Trigonal Ba7Sr4Ca from first principles

The starting structure is a calculated one from the Alexandria database (agm006058576).

Method
Our DFT code relaxed the cell in r2SCAN, with our DFT code's soft PAW datasets, plane waves to 500 eV, Gaussian smearing of 0.02 eV. A copy was also relaxed with PBEsol (our DFT code) and the machine-learned potential PET-MAD-S 1.6.

Computing times, on virtual CPUs of a shared AMD EPYC server
Method | k-points | One run
r2SCAN (our DFT code) | 4×4×2 | 64 s on 2 CPUs
r2SCAN (VASP) | 4×4×2 | not given
PBEsol (our DFT code) | 4×4×2 | 34 s on 1 CPU
r2SCAN+D3(BJ)-ATM (our DFT code) | 4×4×2 | 59 s on 1 CPU
HSE03 (our DFT code) | 3×3×1 | 56 s on 2 CPUs
HSE06 (our DFT code) | 3×3×1 | 53 s on 2 CPUs
PET-MAD-S 1.6 | n/a | under 1 s on 1 CPU
One run is the wall time to compute the 12-atom cell from scratch, at fixed geometry with those k-points, plus any analysis of its bands, orbitals and charges, which differs between methods. Semilocal runs correct the energies, forces and stresses of HSE03 (our DFT code) and HSE06 (our DFT code) for a coarse k-mesh, and a single run's time leaves them out.

Structure
The crystal is trigonal (P-3m1). Its primitive cell in POSCAR format:
Ba7Sr4Ca
1.0
3.481 -6.0293 0
3.481 6.0293 0
0 0 17.0539
Ca Sr Ba
1 4 7
Direct
0 0 0.5
0.6667 0.3333 0.6688
0.3333 0.6667 0.3312
0.6667 0.3333 0.9152
0.3333 0.6667 0.0848
0 0 0
0 0 0.2543
0 0 0.7457
0.6667 0.3333 0.1675
0.3333 0.6667 0.8325
0.6667 0.3333 0.4215
0.3333 0.6667 0.5785

Stability
At 0 K, PBEsol finds no imaginary vibration at the zone centre.

Properties
Property | Method and value
Formation energy (eV/atom) | r2SCAN gives 0.017, PBEsol gives 0.007, PET-MAD-S 1.6 gives 0.012
Volume per atom (Å³) | r2SCAN gives 59.65, PBEsol gives 54.30, PET-MAD-S 1.6 gives 58.75
Bulk modulus (GPa) | PBEsol gives 11, PET-MAD-S 1.6 gives 8
Shear modulus (GPa) | PBEsol gives 6, PET-MAD-S 1.6 gives 4
Debye temperature from elasticity (K) | PBEsol gives 118, PET-MAD-S 1.6 gives 93
Highest TO phonon at Γ (cm⁻¹) | PBEsol gives 107, PET-MAD-S 1.6 gives 104

It has no band gap in r2SCAN. It has none in HSE03 or HSE06 either.